Computed properties of Ni6InBi (Pmm2)

Ni6InBi was derived from Ni6GaBi (Pmm2; itself made from Cu3Sn by substitution) by replacing Ga by In.

Method
PBE: plane-wave DFT (VASP), gave the structure
PET-OMat-S: machine-learned potential, relaxed for itself

Computing times, on virtual CPUs of a shared server
Method | k-points | One run
PBE (VASP) | 9×7×8 | not given
rSCAN (GPAW) | 9×7×8 | 7.1 min on 8 CPUs
PET-OMat-S | n/a | under 1 s on 1 CPU
One run is the wall time to compute the 8-atom cell from scratch, at fixed geometry with those k-points, plus any analysis of its bands, orbitals and charges, which differs between methods.

The density of states is a broadened average over interpolated bands, and can be 20% or more from the value at the Fermi level itself. The orbitals' densities at the program's own Fermi level add up to more than the PBE density of states. Two such values in three are over 10% too low, and some by half. The properties listed below are for a state with no moment on Ni.

Structure
The crystal is orthorhombic (Pmm2). Its primitive cell in POSCAR format:
Ni6InBi
1.0
0 4.2912 0
0 0 5.3864
4.6995 0 0
Ni In Bi
6 1 1
Direct
0.5 0 0.2964
0 0.7595 0.1566
0.5 0.7502 0.839
0 0.2405 0.1566
0.5 0.2498 0.839
0 0.5 0.7142
0 0 0.6581
0.5 0.5 0.3402

Properties
Formation energy (eV/atom): PBE gives 0.024, PET-OMat-S gives 0.049
Volume per atom (Å³): PBE gives 13.58, PET-OMat-S gives 13.46
Bulk modulus (GPa): PET-OMat-S gives 139
Density of states at E_F (states/eV per atom): PBE gives 0.83

It has no band gap in PBE, and the states at the Fermi level are mainly Ni d.

Stability
At 0 K, PET-OMat-S finds no imaginary vibration in a supercell of 64 atoms. In PBE it is unstable against its elements.